Relaxed structures: Hf2ZrC2N

Films of Hf2ZrC2N with (10-10) faces were cut to different thicknesses. Each has the bulk's composition, and bare surfaces. Indices refer to the conventional cell of the ordered crystal (P-3m1). The in-plane lattice was held at the bulk's, and all atoms relaxed.

Hf2ZrC2N (P-3m1), relaxed in r2SCAN:
{"group": "P-3m1", "cell": {"a": 3.273, "c": 8.031}, "sites": [["C", "2d", "1/3", "2/3", 0.3242], ["Hf", "2d", "1/3", "2/3", 0.8298], ["N", "1a", 0, 0, 0], ["Zr", "1b", 0, 0, 0.5]]}

The (10-10) surface of Hf2ZrC2N (P-3m1), 5.6 Å film, relaxed in r2SCAN:
12
Lattice="3.2732 0 0 0 8.0315 0 0 0 17.6924" pbc="T T F"
C 0 2.773 6.685
Hf 0 6.748 6.765
Zr 1.637 3.94 7.339
N 1.637 7.87 7.442
Hf 0 1.411 8.221
C 0 5.462 8.426
C 1.637 2.569 9.267
Hf 1.637 6.62 9.472
N 0 0.161 10.25
Zr 0 4.091 10.354
Hf 1.637 1.284 10.927
C 1.637 5.259 11.008

The (10-10) surface of Hf2ZrC2N (P-3m1), 5.6 Å film, relaxed in PBEsol:
12
Lattice="3.251 0 0 0 7.9705 0 0 0 17.6924" pbc="T T F"
C 0 2.746 6.682
Hf 0 6.689 6.768
Zr 1.625 3.924 7.369
N 1.625 7.819 7.455
Hf 0 1.381 8.236
C 0 5.397 8.428
C 1.625 2.574 9.264
Hf 1.625 6.59 9.456
N 0 0.151 10.238
Zr 0 4.046 10.323
Hf 1.625 1.281 10.924
C 1.625 5.225 11.01

The (10-10) surface of Hf2ZrC2N (P-3m1), 8.4 Å film, relaxed in r2SCAN:
18
Lattice="3.2732 0 0 0 8.0315 0 0 0 20.5078" pbc="T T F"
C 0 2.722 6.678
Hf 0 6.786 6.717
Zr 1.637 3.934 7.292
N 1.637 7.903 7.488
Hf 0 1.418 8.27
C 0 5.485 8.353
C 1.637 2.654 9.276
Hf 1.637 6.673 9.408
N 0 0 10.254
Zr 0 4.016 10.254
Hf 1.637 1.358 11.099
C 1.637 5.377 11.232
C 0 2.546 12.155
Hf 0 6.613 12.238
N 1.637 0.128 13.02
Zr 1.637 4.097 13.216
Hf 0 1.245 13.79
C 0 5.31 13.83

The (10-10) surface of Hf2ZrC2N (P-3m1), 8.4 Å film, relaxed in PBEsol:
18
Lattice="3.251 0 0 0 7.9705 0 0 0 20.5078" pbc="T T F"
C 0 2.693 6.688
Hf 0 6.736 6.727
Zr 1.625 3.912 7.346
N 1.625 7.852 7.495
Hf 0 1.384 8.302
C 0 5.421 8.358
C 1.625 2.638 9.278
Hf 1.625 6.624 9.409
N 0 0 10.254
Zr 0 3.985 10.254
Hf 1.625 1.347 11.099
C 1.625 5.332 11.23
C 0 2.549 12.15
Hf 0 6.586 12.205
N 1.625 0.118 13.013
Zr 1.625 4.058 13.162
Hf 0 1.234 13.781
C 0 5.277 13.82

The (10-10) surface of Hf2ZrC2N (P-3m1), 11.3 Å film, relaxed in r2SCAN:
24
Lattice="3.2732 0 0 0 8.0315 0 0 0 23.3232" pbc="T T F"
C 0 2.72 6.678
Hf 0 6.8 6.693
Zr 1.637 3.935 7.262
N 1.637 7.911 7.475
Hf 0 1.427 8.275
C 0 5.509 8.341
C 1.637 2.647 9.271
Hf 1.637 6.687 9.369
Zr 0 4.033 10.22
N 0 8.03 10.3
Hf 1.637 1.376 11.128
C 1.637 5.401 11.202
C 0 2.631 12.121
Hf 0 6.656 12.196
N 1.637 0.001 13.023
Zr 1.637 3.998 13.103
Hf 0 1.344 13.954
C 0 5.385 14.052
C 1.637 2.522 14.982
Hf 1.637 6.604 15.049
N 0 0.12 15.849
Zr 0 4.096 16.061
Hf 1.637 1.232 16.63
C 1.637 5.311 16.646

The (10-10) surface of Hf2ZrC2N (P-3m1), 11.3 Å film, relaxed in PBEsol:
24
Lattice="3.251 0 0 0 7.9705 0 0 0 23.3232" pbc="T T F"
C 0 2.687 6.704
Hf 0 6.75 6.715
Zr 1.625 3.905 7.333
N 1.625 7.86 7.488
Hf 0 1.388 8.321
C 0 5.443 8.35
C 1.625 2.632 9.284
Hf 1.625 6.636 9.384
Zr 0 3.996 10.238
N 0 7.969 10.298
Hf 1.625 1.36 11.14
C 1.625 5.355 11.204
C 0 2.615 12.119
Hf 0 6.611 12.183
N 1.625 0.001 13.026
Zr 1.625 3.974 13.085
Hf 0 1.335 13.939
C 0 5.338 14.039
C 1.625 2.528 14.973
Hf 1.625 6.583 15.002
N 0 0.111 15.835
Zr 0 4.066 15.99
Hf 1.625 1.221 16.608
C 1.625 5.283 16.62
